Orthorhombic Pb3HgTe4 from first principles

This crystal was built from Pb3CdTe4 (Cmmm; itself made from PbTe by substitution) by replacing Cd by Hg.

Method
We optimised the atoms and lattice with plane-wave PBEsol in our DFT code, keeping the symmetry. For comparison we relaxed it with the machine-learned potential PET-MAD-S 1.6 and r2SCAN (our DFT code).

Computing times, on virtual CPUs of a shared AMD EPYC server
Method | k-points | One run
PBEsol (our DFT code) | 3×3×5 | 21 s on 1 CPU
r2SCAN (our DFT code) | 3×3×5 | 33 s on 1 CPU
HSE06 (VASP) | 2×2×3 | not given
HSE12s+SOC (our DFT code) | 2×2×3 | 4.2 min on 2 CPUs
PET-MAD-S 1.6 | n/a | under 1 s on 1 CPU
One run is the wall time to compute the 8-atom cell from scratch, at fixed geometry with those k-points, plus any analysis of its bands, orbitals and charges, which differs between methods.

A machine-learned potential finds that this structure, once disturbed, distorts and gains at least 14 meV per atom.

Structure
The crystal is orthorhombic (Cmmm). Its primitive cell in extended XYZ format, in Å:
8
Lattice="4.4555 -6.3458 0 4.4555 6.3458 0 0 0 4.4971" pbc="T T T"
Hg 0 0 2.249
Te 2.112 0 0
Te 4.456 3.234 2.249
Te 4.456 -3.234 2.249
Te 6.799 0 0
Pb 2.228 3.173 0
Pb 4.456 0 2.249
Pb 2.228 -3.173 0

Stability
At 0 K, PBEsol finds no imaginary vibration at the zone centre, though PET-MAD-S 1.6 finds it unstable, with imaginary vibration in a supercell of 64 atoms (down to 29i cm⁻¹).

Properties
Formation energy (eV/atom): PBEsol gives −0.264, PET-MAD-S 1.6 gives −0.393, r2SCAN gives −0.365
Volume per atom (Å³): PBEsol gives 31.79, PET-MAD-S 1.6 gives 33.57, r2SCAN gives 33.22
Bulk modulus (GPa): PBEsol gives 46, PET-MAD-S 1.6 gives 40
Shear modulus (GPa): PBEsol gives 16, PET-MAD-S 1.6 gives 16
Debye temperature from elasticity (K): PBEsol gives 142, PET-MAD-S 1.6 gives 144

It has no band gap in PBEsol. The tight-binding model GFN1-xTB disagrees on the Debye temperature from elasticity, giving 231 K.